Relaxed structures: Rb2KAg3Sb2

In Rb2KAg3Sb2, every Ag atom was replaced by Cu, In, Au or Hg. Each began in the structure of Rb2KAg3Sb2, and the atoms and the lattice relaxed within its symmetry.

Rb2KCu3Sb2 (R-3m), relaxed in PBEsol (VASP):
{"group": "R-3m", "cell": {"a": 6.13, "c": 21.657}, "sites": [["Cu", "9d", 0, 0.5, 0.5], ["K", "3a", 0, 0, 0], ["Rb", "6c", 0, 0, 0.4155], ["Sb", "6c", 0, 0, 0.2487]]}

Rb2KIn3Sb2 (R-3m), unstable to distortion according to a learned potential, relaxed in PBEsol (VASP):
{"group": "R-3m", "cell": {"a": 6.097, "c": 25.274}, "sites": [["In", "9d", 0, 0.5, 0.5], ["K", "3a", 0, 0, 0], ["Rb", "6c", 0, 0, 0.4119], ["Sb", "6c", 0, 0, 0.2718]]}

Rb2KAu3Sb2 (R-3m), relaxed in r2SCAN (VASP):
{"group": "R-3m", "cell": {"a": 6.479, "c": 21.823}, "sites": [["Au", "9d", 0, 0.5, 0.5], ["K", "3a", 0, 0, 0], ["Rb", "6c", 0, 0, 0.4193], ["Sb", "6c", 0, 0, 0.254]]}

Rb2KAu3Sb2 (R-3m), relaxed in PBEsol (VASP):
{"group": "R-3m", "cell": {"a": 6.328, "c": 21.775}, "sites": [["Au", "9d", 0, 0.5, 0.5], ["K", "3a", 0, 0, 0], ["Rb", "6c", 0, 0, 0.419], ["Sb", "6c", 0, 0, 0.2556]]}

Rb2KHg3Sb2 (R-3m), unstable to distortion according to a learned potential, relaxed in PBEsol (VASP):
{"group": "R-3m", "cell": {"a": 6.226, "c": 23.817}, "sites": [["Hg", "9d", 0, 0.5, 0.5], ["K", "3a", 0, 0, 0], ["Rb", "6c", 0, 0, 0.4162], ["Sb", "6c", 0, 0, 0.2694]]}

Rb2KAu3Sb2 (R-3m), held on the lattice of Rb2KAg3Sb2, relaxed in r2SCAN (VASP):
{"group": "R-3m", "cell": {"a": 6.357, "c": 22.911}, "sites": [["Au", "9d", 0, 0.5, 0.5], ["K", "3a", 0, 0, 0], ["Rb", "6c", 0, 0, 0.4185], ["Sb", "6c", 0, 0, 0.2523]]}

Rb2KAu3Sb2 (R-3m), held on the lattice of Rb2KAg3Sb2, relaxed in PBEsol (VASP):
{"group": "R-3m", "cell": {"a": 6.263, "c": 22.596}, "sites": [["Au", "9d", 0, 0.5, 0.5], ["K", "3a", 0, 0, 0], ["Rb", "6c", 0, 0, 0.4183], ["Sb", "6c", 0, 0, 0.2539]]}
